Monoclinic HfTa4CN3 from first principles

This crystal was derived from HfZr4N4 (I4/m) by replacing Zr by Ta, then replacing 25% of the N by C in an ordered pattern.

Method
VASP relaxed the cell in r2SCAN, with PBE PAW potentials (C, N, Hf_pv, Ta_pv), a 520 eV cutoff, Gaussian smearing of 0.1 eV. A copy was also relaxed with the machine-learned potential PET-OMAD-S.

Computing times, on virtual CPUs of a shared Intel Xeon server
Method | k-points | One run
r2SCAN (VASP) | 8×8×8 | 2.6 min on 8 CPUs
PET-OMAD-S | n/a | under 1 s on 1 CPU
One run is the wall time to compute the 9-atom cell from scratch, at fixed geometry with those k-points, plus any analysis of its bands, orbitals and charges, which differs between methods.

The formation energy's elemental references include diamond-cubic C. The density of states is a broadened average over interpolated bands, and can be 20% or more from the value at the Fermi level itself.

Properties
Property | r2SCAN | PET-OMAD-S
Formation energy (eV/atom) | −1.057 | −1.097
Volume per atom (Å³) | 11.94 | 11.67
Bulk modulus (GPa) | n/a | 281
Density of states within 0.4 eV of E_F (states/eV per atom) | 0.36 | n/a

It has no band gap in r2SCAN, and the states at the Fermi level are mainly Ta d.

Stability
At 0 K, PET-OMAD-S finds no imaginary vibration in a supercell of 72 atoms. Its r2SCAN energy of mixing from HfTa4N4 and HfTa4C4 in the I4/m structure is +8 meV/atom.

Structure
{"space_group": "Cm (No. 8)", "abc_angstrom": [9.837, 4.409, 6.963], "angles": [90, 134.62, 90], "sites": [["C", "2a", 0.3014, 0, 0.2045], ["N", "2a", 0.6922, 0, 0.7855], ["N", "2a", 0.9059, 0, 0.6042], ["N", "2a", 0.1006, 0, 0.4099], ["Ta", "2a", 0.5904, 0, 0.3788], ["Ta", "2a", 0.4027, 0, 0.5955], ["Ta", "2a", 0.7989, 0, 0.2066], ["Ta", "2a", 0.2112, 0, 0.8161], ["Hf", "2a", 0.9967, 0, 0.9991]]}